Relaxed structures: Al3GaO6

In Al3GaO6, one Al atom in 9 (site 1 of 3) was replaced by Si, Zn or Pb. All runs used one cell of 30 atoms, in which the atoms and the lattice relaxed.

Si substituting for Al (site 1 of 3) in Al3GaO6 (Cm), 1 in 9, relaxed in PBEsol:
30
Lattice="-1.376 -2.9598 5.5765 -4.5934 -1.4787 -5.543 5.9686 -4.4375 -0.0318" pbc="T T T"
O 0.836 -4.444 -4.182
Ga -3.185 -2.966 -3.802
O -1.233 -2.864 -3.042
O 2.764 -5.922 -2.301
O -3.285 -4.423 -2.338
Al -1.43 -4.45 -1.75
Si -1.431 -1.48 -1.765
O 0.419 -7.388 -1.425
O 0.427 -4.445 -1.436
Al 1.348 -2.96 -1.158
Al 1.366 -5.918 -1.131
Al -4.626 -4.436 -1.128
O 4.278 -4.537 -0.692
O -1.687 -2.863 -0.653
O -1.742 -5.911 -0.613
O 1.847 -2.953 0.546
O 1.86 -5.919 0.569
O -4.163 -4.444 0.586
Al -1.436 -5.903 1.126
Al 4.521 -4.454 1.087
Al -1.432 -2.956 1.127
O -0.494 -4.428 1.375
O -0.516 -1.482 1.436
Ga 1.392 -7.393 1.741
Ga 1.425 -4.434 1.75
O 3.335 -4.439 2.451
O -2.609 -3.054 2.531
O 1.305 -5.928 3.206
Al 3.158 -5.904 3.795
O -1.021 -4.441 4.118

Zn substituting for Al (site 1 of 3) in Al3GaO6 (Cm), 1 in 9, spin-polarized, relaxed in PBEsol:
30
Lattice="-1.3475 -2.978 5.5264 -4.6781 -1.4928 -5.5402 6.0263 -4.4718 0.0093" pbc="T T T"
O 0.912 -4.465 -4.117
Ga -3.204 -2.976 -3.783
O -1.306 -3.1 -3.166
O 2.59 -5.968 -2.416
O -3.334 -4.48 -2.37
Al -1.465 -4.481 -1.774
Zn -1.468 -1.488 -1.709
O 0.416 -7.469 -1.43
O 0.408 -4.461 -1.431
Al 1.315 -5.963 -1.16
Al -4.65 -4.461 -1.148
Al 1.362 -2.992 -1.146
O -1.733 -5.959 -0.623
O -1.814 -3.106 -0.565
O 4.195 -4.343 -0.539
O 1.779 -5.952 0.548
O -4.176 -4.461 0.553
O 1.783 -3.001 0.57
Al -1.374 -5.971 1.106
Al -1.375 -2.984 1.135
Al 4.66 -4.456 1.154
O -0.455 -1.488 1.359
O -0.474 -4.479 1.452
Ga 1.484 -7.453 1.76
Ga 1.467 -4.479 1.767
O 3.396 -4.474 2.438
O -2.652 -2.866 2.388
O 1.348 -5.95 3.175
Al 3.217 -5.95 3.78
O -0.842 -4.465 4.125

Pb substituting for Al (site 1 of 3) in Al3GaO6 (Cm), 1 in 9, spin-polarized, relaxed in PBEsol:
30
Lattice="-1.3704 -3.0464 5.5842 -4.7421 -1.5144 -5.5875 6.1019 -4.5465 0.0179" pbc="T T T"
O 0.938 -4.507 -4.141
Ga -3.287 -3.05 -3.87
O -1.344 -3.238 -3.272
O 2.473 -6.088 -2.478
O -3.357 -4.55 -2.403
Al -1.48 -4.612 -1.81
Pb -1.467 -1.519 -1.622
O 0.427 -7.648 -1.435
O 0.409 -4.505 -1.447
Al 1.219 -6.069 -1.173
Al -4.608 -4.51 -1.118
Al 1.468 -3.092 -1.137
O -1.7 -6.066 -0.639
O -1.9 -3.365 -0.479
O 4.19 -4.214 -0.445
O 1.739 -6.042 0.528
O -4.252 -4.538 0.615
O 1.722 -3.097 0.608
Al -1.383 -6.092 1.104
Al 4.738 -4.479 1.218
Al -1.379 -3.074 1.181
O -0.514 -1.511 1.275
O -0.521 -4.588 1.535
Ga 1.477 -7.556 1.746
Ga 1.442 -4.573 1.79
O 3.399 -7.374 2.381
O 3.456 -4.557 2.48
O 1.392 -6.071 3.191
Al 3.269 -6.014 3.809
O -0.623 -4.556 4.245
